Relaxed structures: ZrSiC2

The amount of Ga in ZrSiC2 was varied, by putting it in place of one Si atom (site 1 of 3) in cells of 36 and 24 atoms. In each cell the atoms and the lattice relaxed.

Ga substituting for Si (site 1 of 3) in ZrSiC2 (P3m1), 11.1% Ga, spin-polarized, relaxed in PBE (GPAW):
{"group": "P31m", "cell": {"a": 5.794, "c": 16.82}, "sites": [["C", "1a", 0, 0, 0.0128], ["C", "1a", 0, 0, 0.7115], ["C", "2b", "1/3", "2/3", 0.0151], ["C", "2b", "1/3", "2/3", 0.7183], ["C", "3c", 0, 0.3326, 0.1999], ["C", "3c", 0, 0.3352, 0.5692], ["C", "3c", 0, 0.6385, 0.8677], ["C", "3c", 0, 0.6664, 0.3852], ["Ga", "1a", 0, 0, 0.8367], ["Si", "2b", "1/3", "2/3", 0.833], ["Si", "3c", 0, 0.3343, 0.6822], ["Si", "3c", 0, 0.6648, 0.9808], ["Zr", "1a", 0, 0, 0.1482], ["Zr", "2b", "1/3", "2/3", 0.1489], ["Zr", "3c", 0, 0.3333, 0.3316], ["Zr", "3c", 0, 0.6674, 0.5163]]}

Ga substituting for Si (site 1 of 3) in ZrSiC2 (P3m1), 16.7% Ga, spin-polarized, relaxed in PBE (GPAW):
24
Lattice="3.3411 0 0 -1.6706 2.8935 0 0 0 33.9766" pbc="T T T"
C 0 1.929 0.205
Zr 0 1.929 2.466
C 1.671 0.964 3.328
Zr 1.671 0.964 5.54
C 0 0 6.446
Zr 0 0 8.65
C 1.671 0.964 9.545
Si 1.671 0.964 11.458
C 0 1.929 12.018
Ga 0 1.929 14.074
C 0 0 14.917
Si 0 0 16.8
C 0 1.929 17.378
Zr 0 1.929 19.636
C 1.671 0.964 20.499
Zr 1.671 0.964 22.71
C 0 0 23.618
Zr 0 0 25.82
C 1.671 0.964 26.715
Si 1.671 0.964 28.609
C 0 1.929 29.209
Si 0 1.929 31.124
C 0 0 31.692
Si 0 0 33.624
